Relaxed structures: CsF

One point defect at a time was put into CsF: F vacancy; Cs vacancy; H interstitial. The perfect cell has 32 atoms. Its lattice was held, and the atoms relaxed.

A neutral F vacancy in CsF (Fm-3m), 32-atom cell, spin-polarized, relaxed in PBEsol (Quantum ESPRESSO):
{"group": "Im-3m", "cell": {"a": 11.889}, "sites": [["Cs", "8c", 0.25, 0.25, 0.25], ["Cs", "12d", 0, 0.25, 0.5], ["Cs", "12e", 0, 0, 0.2586], ["F", "6b", 0, 0, 0.5], ["F", "24h", 0, 0.2509, 0.2509]]}

A neutral Cs vacancy in CsF (Fm-3m), 32-atom cell, spin-polarized, relaxed in PBEsol (Quantum ESPRESSO):
31
Lattice="-5.9443 -5.9443 -5.9443 -5.9443 -5.9443 5.9443 -5.9443 5.9443 5.9443" pbc="T T T"
Cs -5.958 -3.018 -3.012
F -2.985 -2.966 -2.961
F -5.958 -5.938 -2.779
Cs -8.979 -8.962 0.011
F -11.898 -8.729 0.011
F -8.93 -5.937 0.011
Cs -5.957 -5.94 0.011
F -5.957 -2.968 0.011
Cs -8.98 -2.915 0.011
Cs -2.933 -2.917 0.011
F -8.748 0.006 0.011
Cs -5.957 0.005 0.011
F -3.168 0.002 0.011
F -5.958 -5.938 2.802
Cs -11.902 -2.914 2.93
Cs -8.982 0.006 2.931
Cs -2.934 0.006 2.932
F -11.904 -5.938 2.983
Cs -8.878 -5.938 3.034
F -8.929 -2.967 2.984
Cs -5.958 -3.018 3.034
F -2.985 -2.966 2.983
F -5.96 0.006 2.983
Cs -5.957 3.03 3.036
F -2.985 2.977 2.982
F -11.9 -2.967 5.955
Cs -8.876 -3.021 5.955
F -8.929 0.003 5.955
Cs -5.957 0.005 5.955
F -5.956 2.796 5.955
Cs -8.982 0.006 8.98

A neutral H interstitial in CsF (Fm-3m), 32-atom cell, relaxed in PBEsol (Quantum ESPRESSO):
{"group": "Fmm2", "cell": {"a": 11.889, "b": 16.813, "c": 16.813}, "sites": [["Cs", "8b", 0.25, 0.25, 0.0001], ["Cs", "8b", 0.25, 0.25, 0.2577], ["Cs", "8c", 0, 0.1188, 0.629], ["Cs", "8c", 0, 0.1241, 0.8791], ["Cs", "8c", 0, 0.1243, 0.3789], ["Cs", "8c", 0, 0.1599, 0.129], ["Cs", "8d", 0.2487, 0, 0.5074], ["Cs", "8d", 0.2491, 0, 0.7503], ["F", "4a", 0, 0, 0.0588], ["F", "4a", 0, 0, 0.1961], ["F", "4a", 0, 0, 0.5023], ["F", "4a", 0, 0, 0.7556], ["F", "8c", 0, 0.2413, 0.762], ["F", "8c", 0, 0.2415, 0.4959], ["F", "16e", 0.2495, 0.1299, 0.1289], ["F", "16e", 0.25, 0.121, 0.8789], ["H", "4a", 0, 0, 0.1275]]}
